Relaxed structures: Sc7CBr12

In Sc7CBr12, one Br atom in 24 (site 3 of 4) was replaced by Cl or I. All runs used one cell of 40 atoms, in which the atoms and the lattice relaxed.

Sc7CBr12 (R3), relaxed in r2SCAN:
{"group": "R3", "cell": {"a": 13.759, "c": 9.239}, "sites": [["Br", "9b", 0.027, 0.5892, 0.1878], ["Br", "9b", 0.0538, 0.1874, 0.856], ["Br", "9b", 0.1074, 0.3598, 0.1936], ["Br", "9b", 0.1738, 0.1239, 0.1883], ["C", "3a", 0, 0, 0.5195], ["Sc", "3a", 0, 0, 0.9967], ["Sc", "9b", 0.0437, 0.1552, 0.3866], ["Sc", "9b", 0.1495, 0.1075, 0.6685]]}

Sc7CBr12 (R3), relaxed in PBEsol:
{"group": "R3", "cell": {"a": 13.537, "c": 9.079}, "sites": [["Br", "9b", 0.0247, 0.5887, 0.1881], ["Br", "9b", 0.0538, 0.1882, 0.8563], ["Br", "9b", 0.1053, 0.3575, 0.1928], ["Br", "9b", 0.1768, 0.1262, 0.1877], ["C", "3a", 0, 0, 0.5214], ["Sc", "3a", 0, 0, 0.0011], ["Sc", "9b", 0.0441, 0.1559, 0.3849], ["Sc", "9b", 0.1517, 0.1089, 0.6689]]}

Sc7CBr12 (R3), relaxed in HSE12s (doubtful: the cells may differ in a second way, such as a distortion that only some of them made, so their differences needn't come from the stated change):
{"group": "R3", "cell": {"a": 13.797, "c": 9.207}, "sites": [["Br", "9b", 0.0288, 0.5895, 0.1879], ["Br", "9b", 0.0539, 0.1875, 0.8561], ["Br", "9b", 0.1096, 0.3613, 0.1946], ["Br", "9b", 0.1716, 0.1223, 0.1879], ["C", "3a", 0, 0, 0.5179], ["Sc", "3a", 0, 0, 0.9921], ["Sc", "9b", 0.0433, 0.1541, 0.3879], ["Sc", "9b", 0.1472, 0.106, 0.6686]]}

Cl substituting for Br (site 3 of 4) in Sc7CBr12 (R3), 1 in 24, relaxed in r2SCAN:
40
Lattice="6.8709 -3.9449 6.1406 -6.8825 -3.9527 6.1485 -0.001 -7.9258 -6.1629" pbc="T T T"
Sc -1.365 -9.243 -2.598
Sc 1.832 -8.434 -2.603
Sc -0.462 -6.058 -2.592
Br 2.644 -10.632 -1.353
Br -3.681 -8.846 -1.352
C -0.002 -7.91 -1.372
Cl 0.97 -4.402 -1.377
Sc 0.452 -9.685 0.007
Sc -1.772 -7.416 0.006
Sc 1.303 -6.597 -0.018
Br 1.042 -12.187 1.719
Br 4.825 -11.27 1.713
Br -5.345 -10.396 1.717
Br -1.656 -9.5 1.739
Br 2.206 -8.524 1.726
Br -4.247 -6.698 1.742
Br -0.559 -5.67 1.728
Br 3.183 -4.854 1.706
Br 0.512 -2.072 1.736
Sc -0.001 -7.9 3.032
Br -0.557 -13.598 4.799
Br -3.23 -10.882 4.835
Br 0.501 -9.974 4.8
Br 4.193 -9.177 4.844
Br -2.053 -7.307 4.799
Br 1.536 -6.43 4.804
Br 5.22 -5.556 4.816
Br -4.675 -4.623 4.828
Br -0.994 -3.639 4.863
Sc -1.378 -9.227 6.629
Sc 1.828 -8.43 6.635
Sc -0.47 -6.057 6.635
Br -1.007 -11.557 7.93
C -0.007 -7.907 7.859
Br 3.658 -6.947 7.931
Br -2.67 -5.211 7.935
Sc 0.44 -9.686 9.233
Sc -1.776 -7.407 9.235
Sc 1.312 -6.633 9.239
Sc -0.011 -7.904 12.259

Cl substituting for Br (site 3 of 4) in Sc7CBr12 (R3), 1 in 24, relaxed in PBEsol:
40
Lattice="6.7615 -3.8766 6.0332 -6.7739 -3.8836 6.0425 0.0001 -7.7949 -6.0603" pbc="T T T"
Sc -1.351 -9.091 -2.572
Sc 1.81 -8.296 -2.576
Sc -0.457 -5.948 -2.569
Cl 0.959 -4.29 -1.364
Br 2.621 -10.476 -1.33
Br -3.649 -8.706 -1.328
C -0.002 -7.775 -1.335
Sc 0.452 -9.547 0.007
Sc -1.768 -7.282 0.005
Sc 1.303 -6.465 -0.021
Sc 0 -0.009 0.012
Br 1.037 -11.955 1.69
Br 4.71 -11.072 1.672
Br -5.237 -10.192 1.677
Br -1.631 -9.349 1.708
Br 2.18 -8.375 1.694
Br -4.16 -6.608 1.713
Br -0.556 -5.563 1.696
Br 3.106 -4.775 1.676
Br 0.515 -2.073 1.705
Sc 0 -7.764 3.019
Br -0.554 -13.359 4.713
Br -3.148 -10.693 4.74
Br 0.505 -9.84 4.709
Br 4.108 -8.995 4.746
Br -2.054 -7.171 4.709
Br 1.537 -6.291 4.716
Br 5.13 -5.473 4.735
Br -4.591 -4.546 4.75
Br -0.992 -3.603 4.774
Sc -1.363 -9.074 6.496
Sc 1.805 -8.292 6.504
Sc -0.461 -5.944 6.506
C -0.006 -7.776 7.742
Br -1.01 -11.388 7.777
Br 3.63 -6.828 7.788
Br -2.642 -5.095 7.79
Sc 0.437 -9.556 9.079
Sc -1.771 -7.273 9.079
Sc 1.311 -6.504 9.085

Cl substituting for Br (site 3 of 4) in Sc7CBr12 (R3), 1 in 24, relaxed in HSE06 (doubtful: the cells may differ in a second way, such as a distortion that only some of them made, so their differences needn't come from the stated change):
40
Lattice="6.921 -3.987 6.1409 -6.9345 -4.0012 6.1468 -0.0055 -7.9998 -6.1513" pbc="T T T"
Sc -1.345 -9.341 -2.573
Sc 1.817 -8.516 -2.599
Sc -0.435 -6.132 -2.558
Br -3.658 -8.919 -1.353
C 0.002 -7.998 -1.377
Br 2.618 -10.699 -1.34
Cl 0.99 -4.508 -1.34
Sc 0.418 -9.764 0.014
Sc -1.751 -7.506 0.015
Sc 1.271 -6.688 -0.003
Br 1.015 -12.34 1.721
Br 4.905 -11.389 1.736
Br -5.402 -10.53 1.718
Br 2.203 -8.622 1.727
Br -4.309 -6.718 1.741
Br 3.225 -4.905 1.719
Br 0.511 -2.057 1.715
Br -1.685 -9.587 1.755
Br -0.576 -5.75 1.751
Sc -0.008 -7.993 3.006
Br -0.569 -13.739 4.796
Br 0.492 -10.038 4.816
Br -2.046 -7.405 4.801
Br 1.518 -6.523 4.794
Br 5.266 -5.603 4.82
Br -4.713 -4.661 4.819
Br -3.31 -11.021 4.861
Br 4.261 -9.314 4.853
Br -0.992 -3.659 4.857
Sc -0.475 -6.152 6.641
Sc -1.385 -9.305 6.666
Sc 1.822 -8.485 6.664
C -0.013 -7.979 7.843
Br 3.659 -6.999 7.931
Br -2.678 -5.314 7.939
Br -0.983 -11.644 7.955
Sc 0.432 -9.726 9.225
Sc -1.764 -7.511 9.227
Sc 1.296 -6.728 9.225
Sc -0.01 -7.981 12.196

Cl substituting for Br (site 3 of 4) in Sc7CBr12 (R3), 1 in 24, relaxed in HSE12s (doubtful: the cells may differ in a second way, such as a distortion that only some of them made, so their differences needn't come from the stated change):
40
Lattice="6.8945 -3.9707 6.1276 -6.9079 -3.9811 6.1359 -0.0022 -7.9664 -6.1412" pbc="T T T"
Sc -1.343 -9.304 -2.573
Sc 1.819 -8.48 -2.595
Sc -0.438 -6.099 -2.557
Br -3.654 -8.886 -1.352
C 0.003 -7.962 -1.376
Br 2.623 -10.663 -1.34
Cl 0.987 -4.474 -1.344
Sc 0.425 -9.725 0.016
Sc -1.747 -7.47 0.016
Sc 1.271 -6.653 -0.002
Br 1.02 -12.28 1.716
Br 4.881 -11.341 1.727
Br -5.377 -10.477 1.715
Br -1.679 -9.553 1.747
Br 2.206 -8.584 1.722
Br -4.285 -6.701 1.738
Br -0.573 -5.715 1.745
Br 3.205 -4.884 1.714
Br 0.511 -2.054 1.713
Sc -0.006 -7.957 2.995
Br -0.563 -13.673 4.786
Br 0.492 -10 4.803
Br 4.231 -9.267 4.843
Br -2.041 -7.369 4.787
Br 1.517 -6.491 4.784
Br 5.243 -5.585 4.809
Br -4.688 -4.642 4.814
Br -3.283 -10.961 4.852
Br -0.988 -3.653 4.851
Sc -1.385 -9.268 6.644
Sc 1.823 -8.454 6.645
Sc -0.476 -6.118 6.623
C -0.012 -7.946 7.827
Br -0.983 -11.602 7.939
Br 3.654 -6.969 7.917
Br -2.674 -5.281 7.925
Sc 0.435 -9.693 9.211
Sc -1.762 -7.474 9.213
Sc 1.298 -6.695 9.212
Sc -0.01 -7.945 12.179

I substituting for Br (site 3 of 4) in Sc7CBr12 (R3), 1 in 24, relaxed in r2SCAN:
40
Lattice="6.9013 -4.0383 6.2013 -6.8758 -4.0312 6.1772 -0.0066 -8.0044 -6.1469" pbc="T T T"
Sc -1.384 -9.364 -2.56
Sc 1.832 -8.557 -2.552
Sc -0.481 -6.208 -2.564
Br 2.628 -10.779 -1.323
Br -3.695 -8.942 -1.319
C -0.007 -8.05 -1.329
I 1.13 -4.232 -1.281
Sc 0.442 -9.835 0.045
Sc -1.769 -7.533 0.049
Sc 1.329 -6.81 0.075
Br -4.23 -6.719 1.728
Br 0.5 -2.068 1.748
Br 1.037 -12.382 1.777
Br 4.839 -11.464 1.799
Br -5.345 -10.576 1.786
Br -1.668 -9.637 1.782
Br 2.215 -8.726 1.793
Br -0.534 -5.821 1.795
Br 3.234 -4.98 1.796
Sc 0.008 -8.06 3.083
Br -4.668 -4.609 4.827
Br -0.539 -13.817 4.898
Br -3.196 -11.13 4.932
Br 0.526 -10.123 4.86
Br 4.241 -9.364 4.928
Br -2.023 -7.455 4.861
Br 1.552 -6.568 4.85
Br 5.231 -5.591 4.857
Br -0.997 -3.697 4.88
Sc -1.344 -9.383 6.7
Sc 1.852 -8.558 6.688
Sc -0.45 -6.192 6.689
C 0.018 -8.035 7.918
Br -0.966 -11.706 7.989
Br 3.682 -7.064 7.985
Br -2.663 -5.357 7.975
Sc 0.471 -9.813 9.295
Sc -1.75 -7.538 9.299
Sc 1.33 -6.744 9.293
Sc 0.021 -8.05 12.344

I substituting for Br (site 3 of 4) in Sc7CBr12 (R3), 1 in 24, relaxed in PBEsol:
40
Lattice="6.7858 -3.9682 6.0875 -6.7656 -3.9582 6.0712 -0.0015 -7.8679 -6.0413" pbc="T T T"
Sc -1.364 -9.209 -2.533
Sc 1.813 -8.413 -2.527
Sc -0.468 -6.086 -2.537
Br 2.608 -10.615 -1.301
Br -3.659 -8.791 -1.297
C -0.002 -7.91 -1.291
I 1.126 -4.135 -1.251
Sc 0.441 -9.694 0.047
Sc -1.76 -7.393 0.049
Sc 1.329 -6.674 0.078
Br 1.029 -12.135 1.74
Br -5.229 -10.36 1.75
Br -1.647 -9.481 1.75
Br -4.144 -6.624 1.705
Br 0.503 -2.067 1.709
Br 4.727 -11.26 1.756
Br 2.192 -8.579 1.762
Br -0.531 -5.708 1.765
Br 3.149 -4.909 1.764
Sc 0.009 -7.921 3.064
Br -4.582 -4.527 4.746
Br -0.536 -13.564 4.808
Br -3.112 -10.931 4.841
Br 0.528 -9.985 4.769
Br 4.158 -9.173 4.831
Br -2.03 -7.32 4.766
Br 1.549 -6.425 4.756
Br 5.14 -5.507 4.769
Br -0.997 -3.665 4.786
Sc 0.016 -15.775 6.122
Sc -0.45 -6.071 6.549
Sc -1.334 -9.228 6.564
Sc 1.826 -8.412 6.552
Br -0.963 -11.537 7.85
C 0.012 -7.891 7.79
Br 3.649 -6.937 7.834
Br -2.641 -5.234 7.825
Sc 0.465 -9.662 9.132
Sc -1.751 -7.396 9.135
Sc 1.324 -6.605 9.128

I substituting for Br (site 3 of 4) in Sc7CBr12 (R3), 1 in 24, relaxed in HSE06 (doubtful: the cells may differ in a second way, such as a distortion that only some of them made, so their differences needn't come from the stated change):
40
Lattice="6.9584 -4.0746 6.1935 -6.9326 -4.0698 6.1679 -0.0087 -8.0754 -6.1363" pbc="T T T"
Sc -1.391 -9.418 -2.538
Sc 1.826 -8.627 -2.521
Sc -0.5 -6.294 -2.55
Br 2.621 -10.85 -1.318
Br -3.691 -9.009 -1.305
C -0.013 -8.119 -1.339
I 1.113 -4.298 -1.293
Sc 0.452 -9.871 0.041
Sc -1.749 -7.605 0.045
Sc 1.32 -6.894 0.068
Br -4.285 -6.756 1.733
Br 0.49 -2.055 1.744
Br 1.036 -12.538 1.787
Br 4.902 -11.582 1.789
Br -5.425 -10.705 1.786
Br -1.668 -9.716 1.773
Br 2.23 -8.79 1.797
Br -0.527 -5.874 1.79
Br 3.32 -5.005 1.781
Sc 0.005 -8.126 3.032
Br 0.525 -10.186 4.832
Br 5.269 -5.634 4.845
Br -4.713 -4.65 4.82
Br -0.548 -13.954 4.916
Br -3.265 -11.227 4.919
Br 4.293 -9.477 4.931
Br -2.004 -7.536 4.86
Br 1.537 -6.659 4.852
Br -0.979 -3.675 4.881
Sc -1.314 -9.469 6.702
Sc 1.839 -8.653 6.688
Sc -0.449 -6.273 6.716
C 0.023 -8.124 7.899
Br -0.955 -11.78 7.976
Br 3.649 -7.138 7.985
Br -2.665 -5.443 7.969
Sc 0.468 -9.881 9.286
Sc -1.72 -7.609 9.289
Sc 1.298 -6.826 9.286
Sc 0.019 -8.138 12.283

I substituting for Br (site 3 of 4) in Sc7CBr12 (R3), 1 in 24, relaxed in HSE12s (doubtful: the cells may differ in a second way, such as a distortion that only some of them made, so their differences needn't come from the stated change):
40
Lattice="6.9307 -4.0602 6.1821 -6.9053 -4.0529 6.1585 -0.0063 -8.043 -6.125" pbc="T T T"
Sc -1.39 -9.386 -2.538
Sc 1.828 -8.594 -2.52
Sc -0.495 -6.262 -2.55
Br 2.618 -10.815 -1.317
Br -3.687 -8.975 -1.302
C -0.012 -8.087 -1.336
I 1.118 -4.274 -1.288
Sc 0.452 -9.841 0.045
Sc -1.748 -7.575 0.049
Sc 1.322 -6.865 0.073
Br -4.26 -6.732 1.729
Br 0.489 -2.051 1.741
Br 1.037 -12.473 1.782
Br 4.88 -11.535 1.784
Br -5.395 -10.657 1.782
Br -1.667 -9.682 1.774
Br 2.227 -8.76 1.796
Br -0.527 -5.846 1.788
Br 3.293 -4.995 1.78
Sc 0.007 -8.094 3.033
Br 0.526 -10.149 4.826
Br 1.536 -6.625 4.841
Br 5.245 -5.62 4.837
Br -4.687 -4.631 4.809
Br -0.548 -13.892 4.904
Br -3.238 -11.18 4.916
Br 4.272 -9.436 4.924
Br -2.001 -7.505 4.853
Br -0.98 -3.673 4.875
Sc -1.315 -9.438 6.691
Sc 1.839 -8.614 6.673
Sc -0.447 -6.241 6.701
C 0.022 -8.09 7.885
Br -0.951 -11.748 7.966
Br 3.649 -7.102 7.974
Br -2.666 -5.418 7.957
Sc 0.466 -9.847 9.272
Sc -1.721 -7.582 9.275
Sc 1.297 -6.793 9.271
Sc 0.019 -8.104 12.261
